Crystal record: TaRu2Si (P4/mmm)

TaRu2Si was modelled from WRu2Si (P4/mmm) by replacing W by Ta.

How was it computed?
Structure relaxed by r2SCAN in our DFT code. Relaxed separately: PBEsol (our DFT code).

Computing times, on virtual CPUs of a shared AMD EPYC server
Method | k-points | One run
r2SCAN (our DFT code) | 14×14×6 | 29 s on 1 CPU
r2SCAN (VASP) | 14×14×6 | not given
PBEsol (our DFT code) | 14×14×6 | 24 s on 1 CPU
rSCAN (VASP) | 14×14×6 | not given
SCAN+rVV10 (VASP) | 14×14×6 | not given
HSE06 (our DFT code) | 11×11×5 | 21 s on 4 CPUs
RPA@r2SCAN (VASP) | n/a | not given
PBEsol+DMFT (w2dynamics) | 20×20×10 | not given
One run is the wall time to compute the 4-atom cell from scratch, at fixed geometry with those k-points, plus any analysis of its bands, orbitals and charges, which differs between methods. The RPA's time for a cell covers about twenty starts of its program, on the primitive cell and several k-meshes, which count as one run. DMFT's k-points and times are for primitive cells, which can have fewer atoms, and one run covers its bands and all the iterations of its loop.

The plasma energy is the unscreened one, from the bands' slopes on the Fermi surface, which was sampled on a fine grid of its own, and not on the k-mesh. It is not the plasmon's energy, which is shifted by transitions between bands. Among metals that have been measured, Drude fits to optical data mostly come within 10% of such values for simple and noble metals. They are up to about 40% lower for transition metals and their compounds, and lower still for strongly correlated ones. The mean over directions is a root mean square, and can be far from the value in any one direction: here the values in the basal plane and along c differ by a factor of up to 2.0. Spin-orbit coupling can matter with Ta: in tests on metals with 5d elements, it lowered the plasma energy by 5% typically and 17% at most. The product ρλ of resistivity and mean free path follows from the Fermi surface alone, which was sampled on a fine grid of its own, and not on the k-mesh. It assumes one mean free path λ for all electrons, and gives neither ρ nor λ by itself. The smaller it is, the less resistivity a thin film's or wire's surfaces add. As a guide to real films it is rough: among metals that have been measured, fits to resistivity against thickness match it for some, and are larger for most, at times tenfold. The mean over directions is a harmonic one, and can be far from the value in any one direction: here the values in the basal plane and along c differ by a factor of up to 2.4. Spin-orbit coupling can matter with Ta: in tests on W and Pt, it raised ρλ by 10 to 25%.

Where are the atoms?
data_TaRu2Si
_symmetry_space_group_name_H-M 'P4/mmm'
_symmetry_Int_Tables_number 123
_cell_length_a 2.949
_cell_length_b 2.949
_cell_length_c 6.418
_cell_angle_alpha 90
_cell_angle_beta 90
_cell_angle_gamma 90
loop_
_atom_site_label
_atom_site_fract_x
_atom_site_fract_y
_atom_site_fract_z
Si1 0.5 0.5 0.5
Ru1 0 0 0.2811
Ta1 0.5 0.5 0

What does the calculation predict?
Property | Method and value
Formation energy (eV/atom) | r2SCAN gives −0.555, PBEsol gives −0.554
Volume per atom (Å³) | r2SCAN gives 13.95, PBEsol gives 13.81
Drude plasma energy (mean over directions), in eV | r2SCAN gives 5.86, PBEsol gives 5.88
Resistivity times mean free path, ρλ (mean over directions), in 10⁻¹⁶ Ω m² | r2SCAN gives 8.80, PBEsol gives 8.51

It has no band gap in r2SCAN, and the states at the Fermi level are mainly Ta d and Ru d. It has none in HSE06 either. Dynamical mean-field theory (PBEsol+DMFT in w2dynamics; U = 4.7 eV and J = 0.62 eV on Ru d) describes the paramagnet at 600 K. Such results depend on U and J. The paramagnet is a Fermi liquid. It has a mass enhancement of 1.1 and no large unscreened d moment.

What is known of its stability?
At 0 K, PBEsol finds an imaginary vibration in a supercell of 200 atoms, which may only come from too few k-points. The RPA's numerical error is about 5 meV per atom in a crystal with a clear gap and 15 in one without, or at times three times that, so it doesn't resolve smaller differences. In RPA@r2SCAN (VASP), at the r2SCAN geometry, this crystal's formation energy from the elements is −0.503 eV/atom.